Relaxed structures: In5Sb3Se3

In In5Sb3Se3, every Se atom was replaced by S or Te. Each began in the structure of In5Sb3Se3, and the atoms and the lattice relaxed within its symmetry.

In5Sb3Se3 (Pmm2), relaxed in r2SCAN (our DFT code):
{"group": "Pmm2", "cell": {"a": 4.45, "b": 13.283, "c": 6.381}, "sites": [["In", "1a", 0, 0, 0.002], ["In", "2g", 0, 0.3486, 0.0441], ["In", "2h", 0.5, 0.1797, 0.5068], ["Sb", "1c", 0.5, 0, 0.2678], ["Sb", "2g", 0, 0.1804, 0.772], ["Se", "1b", 0, 0.5, 0.8037], ["Se", "2h", 0.5, 0.3479, 0.288]]}

In5Sb3Se3 (Pmm2), relaxed in GAM (VASP):
{"group": "Pmm2", "cell": {"a": 4.585, "b": 13.637, "c": 6.597}, "sites": [["In", "1a", 0, 0, 0.0045], ["In", "2g", 0, 0.3481, 0.0421], ["In", "2h", 0.5, 0.18, 0.5079], ["Sb", "1c", 0.5, 0, 0.2684], ["Sb", "2g", 0, 0.1797, 0.7707], ["Se", "1b", 0, 0.5, 0.8116], ["Se", "2h", 0.5, 0.3452, 0.2848]]}

In5Sb3Te3 (Pmm2), relaxed in GAM (VASP):
{"group": "Pmm2", "cell": {"a": 4.703, "b": 14.058, "c": 6.704}, "sites": [["In", "1a", 0, 0, 0.0183], ["In", "2g", 0, 0.3417, 0.0258], ["In", "2h", 0.5, 0.1702, 0.5207], ["Sb", "1c", 0.5, 0, 0.2718], ["Sb", "2g", 0, 0.1717, 0.7748], ["Te", "1b", 0, 0.5, 0.7719], ["Te", "2h", 0.5, 0.3471, 0.2953]]}

In5Sb3Te3 (Pmm2), relaxed in LDA (CP2K):
{"group": "Pmm2", "cell": {"a": 4.486, "b": 13.417, "c": 6.326}, "sites": [["In", "1a", 0, 0, 0.0158], ["In", "2g", 0, 0.3453, 0.0276], ["In", "2h", 0.5, 0.1735, 0.5183], ["Sb", "1c", 0.5, 0, 0.2735], ["Sb", "2g", 0, 0.1739, 0.7774], ["Te", "1b", 0, 0.5, 0.7466], ["Te", "2h", 0.5, 0.3579, 0.3065]]}

In5Sb3S3 (Pmm2), held on the lattice of In5Sb3Se3, relaxed in r2SCAN (our DFT code):
{"group": "Pmm2", "cell": {"a": 4.45, "b": 13.283, "c": 6.381}, "sites": [["In", "1a", 0, 0, 0.9953], ["In", "2g", 0, 0.3477, 0.0545], ["In", "2h", 0.5, 0.1816, 0.5007], ["S", "1b", 0, 0.5, 0.8493], ["S", "2h", 0.5, 0.3352, 0.2702], ["Sb", "1c", 0.5, 0, 0.264], ["Sb", "2g", 0, 0.1832, 0.7679]]}

In5Sb3S3 (Pmm2), held on the lattice of In5Sb3Se3, relaxed in PBEsol (our DFT code):
{"group": "Pmm2", "cell": {"a": 4.412, "b": 13.187, "c": 6.332}, "sites": [["In", "1a", 0, 0, 0.9928], ["In", "2g", 0, 0.3488, 0.0556], ["In", "2h", 0.5, 0.1824, 0.4991], ["S", "1b", 0, 0.5, 0.8438], ["S", "2h", 0.5, 0.3382, 0.2737], ["Sb", "1c", 0.5, 0, 0.2643], ["Sb", "2g", 0, 0.1837, 0.7687]]}
